Computed properties of Ti4VMo3C4 (R3m)

This crystal was derived from Ti4NbMo3C4 (R3m; itself made from Ti2C by substitution) by replacing Nb by V.

The geometry is from r2SCAN (our DFT code, 500 eV cutoff) under symmetry constraints. Values from the hybrid HSE06 (our DFT code), PBEsol (our DFT code) and the machine-learned potential PET-MAD-S 1.6 follow a separate relaxation.

Computing times, on virtual CPUs of a shared AMD EPYC server
Method | k-points | One run
r2SCAN (our DFT code) | 6×6×6 | 1.7 min on 1 CPU
r2SCAN (VASP) | 6×6×6 | not given
PBEsol (our DFT code) | 6×6×6 | 42 s on 1 CPU
r2SCAN+SOC (our DFT code) | 6×6×6 | 2.8 min on 1 CPU
HSE06 (our DFT code) | 6×6×6 | 96 s on 6 CPUs
PET-MAD-S 1.6 | n/a | under 1 s on 1 CPU
One run is the wall time to compute the 12-atom cell from scratch, at fixed geometry with those k-points, plus any analysis of its bands, orbitals and charges, which differs between methods.

The formation energy's elemental references include diamond-cubic C. HSE06 tends to make a metal's bands too wide and its moments too large, so a GGA is often nearer to measurement. The density of states is a broadened average over interpolated bands, and can be 20% or more from the value at the Fermi level itself.

{"space_group": "R3m (No. 160, hexagonal axes)", "abc_angstrom": [5.909, 5.909, 14.867], "angles": [90, 90, 120], "sites": [["C", "9b", 0.3378, 0.1689, 0.0404], ["C", "3a", 0, 0, 0.8756], ["Ti", "3a", 0, 0, 0.119], ["Ti", "9b", 0.5016, 0.0032, 0.1254], ["V", "3a", 0, 0, 0.6322], ["Mo", "9b", 0.3302, 0.1651, 0.2919]]}

Method | Formation energy (eV/atom) | Volume per atom (Å³) | Density of states within 0.4 eV of E_F (states/eV per atom) | Highest phonon at Γ (cm⁻¹)
r2SCAN | −0.491 | 12.49 | 0.77 | n/a
HSE06 | −0.477 | 12.26 | 0.54 | n/a
PBEsol | −0.466 | 12.23 | 0.82 | 719
PET-MAD-S 1.6 | −0.563 | 12.41 | n/a | 767

It has no band gap in r2SCAN, and the states at the Fermi level are mainly Ti d and Mo d. It has none in HSE06 either.

At 0 K, PBEsol finds it unstable against strain.